Relaxed structures: Sr2RuH6

In Sr2RuH6, a fraction x of the Sr atoms was replaced by Ca. Every composition used one cell of 9 atoms with 2 of these sites, and the atoms and the lattice relaxed.

Sr2RuH6 (Fm-3m), relaxed in r2SCAN+D3(BJ):
{"group": "Fm-3m", "cell": {"a": 7.541}, "sites": [["H", "24e", 0, 0, 0.2274], ["Ru", "4a", 0, 0, 0], ["Sr", "8c", 0.25, 0.25, 0.25]]}

SrCaRuH6 (F-43m), relaxed in r2SCAN:
{"group": "F-43m", "cell": {"a": 7.402}, "sites": [["Ca", "4d", 0.25, 0.25, 0.75], ["H", "24f", 0, 0, 0.2311], ["Ru", "4a", 0, 0, 0], ["Sr", "4c", 0.25, 0.25, 0.25]]}

SrCaRuH6 (F-43m), relaxed in r2SCAN+D3(BJ):
{"group": "F-43m", "cell": {"a": 7.351}, "sites": [["Ca", "4c", 0.25, 0.25, 0.25], ["H", "24f", 0, 0, 0.2325], ["Ru", "4a", 0, 0, 0], ["Sr", "4d", 0.25, 0.25, 0.75]]}

Ca2RuH6 (Fm-3m), relaxed in r2SCAN+D3(BJ):
{"group": "Fm-3m", "cell": {"a": 7.133}, "sites": [["Ca", "8c", 0.25, 0.25, 0.25], ["H", "24e", 0, 0, 0.2385], ["Ru", "4a", 0, 0, 0]]}
